Relaxed structures: Ga2AlP3

One point defect at a time was put into Ga2AlP3: P vacancy (next to 3 Ga and 1 P); Al interstitial. The perfect cell has 24 atoms. Its lattice was held, and the atoms relaxed.

Ga2AlP3 (P-1), relaxed in PBE (VASP):
{"group": "P-1", "cell": {"a": 3.887, "b": 6.856, "c": 10.268, "alpha": 71.34, "beta": 79.09, "gamma": 90.0}, "sites": [["Al", "2i", 0.0221, 0.6995, 0.9557], ["Ga", "2i", 0.312, 0.3059, 0.3755], ["Ga", "2i", 0.3545, 0.6912, 0.2905], ["P", "2i", 0.148, 0.8317, 0.7043], ["P", "2i", 0.1864, 0.1747, 0.6274], ["P", "2i", 0.481, 0.8287, 0.0379]]}

A neutral P vacancy (next to 3 Ga and 1 P) in Ga2AlP3 (P-1), 24-atom cell, relaxed in PBE (VASP):
23
Lattice="0 7.7733 0 2.2373 -3.8867 -6.4803 -10.0826 -1.9433 -0.0052" pbc="T T T"
P -1.164 3.872 -5.452
P -7.883 -3.884 -5.429
P -4.493 -1.952 -5.387
P -7.843 0.012 -5.418
P -1.153 0.02 -5.434
Ga -2.362 1.947 -4.59
Al 1.092 3.878 -4.565
Ga -2.239 -1.942 -4.548
Al 1.124 0.021 -4.504
Ga -5.64 -3.886 -4.445
Ga -5.638 -0.046 -4.423
Al -8.952 1.943 -1.978
Ga -2.262 1.94 -2.043
Ga -2.193 5.837 -2.045
Al -8.777 -1.938 -1.891
Ga -5.652 -0.091 -1.895
Ga -5.648 3.979 -1.9
P -3.358 -0.01 -1.183
P 0.022 1.924 -1.166
P -3.345 3.899 -1.17
P -6.708 1.943 -1.123
P 0.049 5.853 -1.149
P -6.64 5.83 -0.734

A neutral Al interstitial in Ga2AlP3 (P-1), 24-atom cell, relaxed in PBE (VASP):
25
Lattice="0 7.7733 0 2.2373 -3.8867 -6.4803 -10.0826 -1.9433 -0.0052" pbc="T T T"
P -4.665 1.932 -5.377
P -4.545 -1.934 -5.304
P -7.958 -0.017 -5.314
P -1.218 0.016 -5.317
P -1.215 3.879 -5.329
P -7.821 -3.888 -5.214
Al 1.056 -0.091 -4.492
Al 1.073 3.96 -4.485
Ga -5.591 -3.874 -4.39
Ga -2.31 -1.938 -4.446
Ga -5.72 -0.017 -4.442
Ga -2.509 1.946 -4.437
Ga -0.106 1.937 -3.455
Ga -5.697 0.011 -1.972
Ga -2.324 5.833 -1.974
Al -9.056 -1.969 -1.892
Al -9.03 1.973 -1.875
Ga -5.683 3.878 -1.935
Al -2.361 1.947 -1.847
P -6.817 -1.938 -1.119
P -3.463 -0.012 -1.086
P -6.8 1.942 -1.052
P -3.453 3.907 -1.07
P -0.1 5.831 -1.068
P -0.069 1.949 -0.936
